Relaxed structures: TiMo2Si2C5

A uniaxial stress strained TiMo2Si2C5 along [1-100]. Positive strain is tensile. Indices refer to the conventional cell of the ordered crystal (R3m). The atoms and the rest of the lattice relaxed, so that the only stress is the imposed one.

TiMo2Si2C5 (R3m), +1.5% uniaxial strain along [1-100], relaxed in PBE (VASP):
{"group": "Cm", "cell": {"a": 5.586, "b": 3.163, "c": 13.711, "beta": 97.85}, "sites": [["C", "2a", 0.0052, 0, 0.0147], ["C", "2a", 0.1044, 0.5, 0.8044], ["C", "2a", 0.1274, 0, 0.3816], ["C", "2a", 0.3617, 0.5, 0.5922], ["C", "2a", 0.3965, 0, 0.1984], ["Mo", "2a", 0.0545, 0.5, 0.6589], ["Mo", "2a", 0.3185, 0.5, 0.4472], ["Si", "2a", 0.0782, 0, 0.2396], ["Si", "2a", 0.3504, 0, 0.0544], ["Ti", "2a", 0.4532, 0.5, 0.8586]]}

TiMo2Si2C5 (R3m), +3% uniaxial strain along [1-100], relaxed in PBE (VASP):
{"group": "Cm", "cell": {"a": 5.669, "b": 3.15, "c": 13.662, "beta": 98.05}, "sites": [["C", "2a", 0.0052, 0, 0.0144], ["C", "2a", 0.1071, 0.5, 0.8045], ["C", "2a", 0.128, 0, 0.3823], ["C", "2a", 0.3598, 0.5, 0.5928], ["C", "2a", 0.3939, 0, 0.1985], ["Mo", "2a", 0.0558, 0.5, 0.6586], ["Mo", "2a", 0.3209, 0.5, 0.4473], ["Si", "2a", 0.0768, 0, 0.2398], ["Si", "2a", 0.3494, 0, 0.054], ["Ti", "2a", 0.4533, 0.5, 0.8578]]}

TiMo2Si2C5 (R3m), +4.5% uniaxial strain along [1-100], relaxed in PBE (VASP):
{"group": "Cm", "cell": {"a": 5.751, "b": 3.139, "c": 13.609, "beta": 98.27}, "sites": [["C", "2a", 0.1083, 0.5, 0.8014], ["C", "2a", 0.1418, 0, 0.4064], ["C", "2a", 0.3716, 0.5, 0.6169], ["C", "2a", 0.3906, 0, 0.1953], ["C", "2a", 0.495, 0.5, 0.986], ["Mo", "2a", 0.177, 0, 0.5527], ["Mo", "2a", 0.443, 0, 0.3418], ["Si", "2a", 0.1514, 0.5, 0.9464], ["Si", "2a", 0.4246, 0.5, 0.7601], ["Ti", "2a", 0.0468, 0, 0.1431]]}

TiMo2Si2C5 (R3m), +4.5% uniaxial strain along [1-100], other dimensions held, relaxed in PBE (VASP):
{"group": "Cm", "cell": {"a": 5.751, "b": 3.178, "c": 13.766, "beta": 98.01}, "sites": [["C", "2a", 0.0051, 0, 0.0138], ["C", "2a", 0.1076, 0.5, 0.8036], ["C", "2a", 0.1276, 0, 0.3837], ["C", "2a", 0.3606, 0.5, 0.5933], ["C", "2a", 0.3935, 0, 0.1989], ["Mo", "2a", 0.0566, 0.5, 0.6579], ["Mo", "2a", 0.3204, 0.5, 0.4477], ["Si", "2a", 0.0761, 0, 0.2406], ["Si", "2a", 0.3497, 0, 0.054], ["Ti", "2a", 0.453, 0.5, 0.8564]]}
